Crystal record: Na2ThSb2 (P-3m1)

Na2ThSb2 was modelled from Na2ThP2 (P-3m1) by replacing P by Sb.

How was it computed?
Our DFT code relaxed the cell in r2SCAN, with our DFT code's soft PAW datasets, plane waves to 500 eV, Gaussian smearing of 0.02 eV. A copy was also relaxed with PBEsol (VASP), PBEsol+D4+SOC (our DFT code) and the machine-learned potential PET-OMat-S.

Computing times, on virtual CPUs of a shared AMD EPYC server
Method | k-points | One run
r2SCAN (our DFT code) | 6×6×3 | 23 s on 1 CPU
PBEsol (VASP) | 6×6×3 | not given
PBEsol+D4+SOC (our DFT code) | 6×6×3 | 21 s on 1 CPU
mTASK (VASP) | 6×6×3 | not given
mBJ (VASP) | 6×6×3 | not given
HSE06 (our DFT code) | 4×4×2 | 33 s on 1 CPU
DD-r2SCANH (VASP) | 4×4×2 | not given
PET-OMat-S | n/a | under 1 s on 1 CPU
One run is the wall time to compute the 5-atom cell from scratch, at fixed geometry with those k-points, plus any analysis of its bands, orbitals and charges, which differs between methods. One run of DD-r2SCANH (VASP) leaves out the run for its permittivity.

Where are the atoms?
The crystal is trigonal (P-3m1). Its primitive cell in extended XYZ format, in Å:
5
Lattice="0 2.3892 -4.1381 0 2.3892 4.1381 8.0291 0 0" pbc="T T T"
Na 3.042 2.389 1.379
Na 4.987 2.389 -1.379
Sb 6.346 2.389 1.379
Sb 1.683 2.389 -1.379
Th 0 0 0

Th has 6 Sb at 3.23 Å.

What does the calculation predict?
Property | r2SCAN | PBEsol | PBEsol+D4+SOC | PET-OMat-S
Band gap (eV) | 1.20 | 0.83 | 0.67 | n/a
Formation energy (eV/atom) | −0.820 | −0.589 | −0.546 | −0.614
Volume per atom (Å³) | 31.75 | 30.93 | 30.22 | 32.10
Mean static permittivity | 20.7 | n/a | n/a | n/a
Bulk modulus (GPa) | n/a | 37 | 40 | 34
Harmonic-mean electron mass (m_e) | 0.636 | 0.493 | 0.516 | n/a

In r2SCAN the gap is indirect; the valence edge is mainly Sb p and Th f; the conduction edge is mainly Th d. mTASK in the program VASP disagrees on the band gap, giving 1.86 eV. mBJ in the program VASP disagrees on the harmonic-mean electron mass, giving 0.821 m_e.

What is known of its stability?
At 0 K, r2SCAN finds no imaginary vibration at the zone centre.